Trigonal PbGeSe3 from first principles

PbGeSe3 was derived from PbSiSe3 (R3m; itself made from Sb2Te3 by substitution) by replacing Si by Ge.

How was it computed?
VASP relaxed the cell in rev-vdW-DF2, with PBE PAW potentials (Ge_d, Se, Pb_d), a 500 eV cutoff, Gaussian smearing of 0.1 eV.

Computing times, on virtual CPUs of a shared server
Method | k-points | One run
rev-vdW-DF2 (VASP) | 11×11×11 | 2.9 min on 2 CPUs
TPSS (VASP) | 11×11×11 | 5.2 min on 2 CPUs
One run is the wall time to compute the 5-atom cell from scratch, at fixed geometry with those k-points, plus any analysis of its bands, orbitals and charges, which differs between methods.

The cell's proportions changed by 26% as it relaxed. A machine-learned potential finds that this structure, once disturbed, distorts and gains at least 11 meV per atom. The density of states is a broadened average over interpolated bands, and can be 20% or more from the value at the Fermi level itself.

Where are the atoms?
The crystal is trigonal (R3m). Its primitive cell in extended XYZ format, in Å:
5
Lattice="-1.9648 3.4032 0 1.9648 3.4032 0 0 -2.2688 -9.2496" pbc="T T T"
Ge 0 2.269 -7.356
Se 0 0 -5.952
Se 0 4.538 -3.597
Se 0 4.538 -8.939
Pb 0 2.269 -1.904

What does the calculation predict?
Property | rev-vdW-DF2
Formation energy (eV/atom) | −0.215
Volume per atom (Å³) | 24.74
Density of states at E_F (states/eV per atom) | 0.46

It has no band gap in rev-vdW-DF2, and the states at the Fermi level are mainly Se p.